Crystal record: Hf2TaNbCr2N6 (C2)

This crystal was built from HfNbCrN3 (Imm2; itself made from HfN by substitution) by rearranging the Nb and Hf atoms into a pattern of space group C2/m, then replacing 50% of the Nb by Ta in an ordered pattern.

How was it computed?
The geometry is from PBEsol (our DFT code, 420 eV cutoff) under symmetry constraints. Values from the hybrid HSE06 (our DFT code) and the machine-learned potential MACE-MPA-0 follow a separate relaxation.

Computing times, on virtual CPUs of a shared AMD EPYC server
Method | k-points | One run
PBEsol (our DFT code) | 7×7×6 | 3.4 min on 1 CPU
MS1 (VASP) | 7×7×6 | not given
r2SCAN (our DFT code) | 7×7×6 | 3.4 min on 1 CPU
HSE06 (our DFT code) | 7×7×6 | 2.8 min on 12 CPUs
HISS (our DFT code) | 7×7×6 | 3 min on 12 CPUs
MACE-MPA-0 | n/a | under 1 s on 1 CPU
PBEsol+DMFT (w2dynamics) | 8×8×6 | not given
One run is the wall time to compute the 12-atom cell from scratch, at fixed geometry with those k-points, plus any analysis of its bands, orbitals and charges, which differs between methods. DMFT's k-points and times are for primitive cells, which can have fewer atoms, and one run covers its bands and all the iterations of its loop.

HSE06 tends to make a metal's bands too wide and its moments too large, so a GGA is often nearer to measurement. Bulk Hf2TaNbCr2N6 was computed with parallel spins. At its relaxed geometry under PBEsol, the lower of two antiparallel starts ends within 15 meV per magnetic atom, so the true order is left open.

Where are the atoms?
data_Hf2TaNbCr2N6
_symmetry_space_group_name_H-M 'C2'
_symmetry_Int_Tables_number 5
_cell_length_a 5.356
_cell_length_b 9.139
_cell_length_c 5.326
_cell_angle_alpha 90
_cell_angle_beta 109.34
_cell_angle_gamma 90
loop_
_atom_site_label
_atom_site_fract_x
_atom_site_fract_y
_atom_site_fract_z
N1 0.2428 0.8216 0.2416
N2 0.2563 0.1578 0.2542
N3 0.2516 0.5024 0.2456
Cr1 0 0.6623 0
Cr2 0 0.1654 0.5
Ta1 0 0.0064 0
Hf1 0 0.4924 0.5
Hf2 0 0.8248 0.5
Nb1 0 0.315 0

What does the calculation predict?
Property | Method and value
Formation energy (eV/atom) | PBEsol gives −1.170, MACE-MPA-0 gives −1.069
Spin moment per atom (μB) | PBEsol gives 0.33, HSE06 gives 0.49
Volume per atom (Å³) | PBEsol gives 10.25, MACE-MPA-0 gives 10.55
Bulk modulus (GPa) | PBEsol gives 280

It has no band gap in PBEsol. It has none in HSE06 or HISS either. Dynamical mean-field theory (PBEsol+DMFT in w2dynamics; U = 5.7 eV and J = 0.7 eV on Cr d; U = 3.1 eV and J = 0.48 eV on Nb d; a static U of 6 eV on N p) describes the paramagnet at 600 K. Such results depend on U and J, and some true Mott insulators stay metals. The paramagnet is a bad metal, in which d electrons of Cr scatter too strongly to form quasiparticles, so it has no mass enhancement. It has unscreened d moments of up to 2.0 μB.

What is known of its stability?
At 0 K, PBEsol finds no imaginary vibration at the zone centre, though r2SCAN in our DFT code finds it unstable, with imaginary vibration at the zone centre (down to 65i cm⁻¹).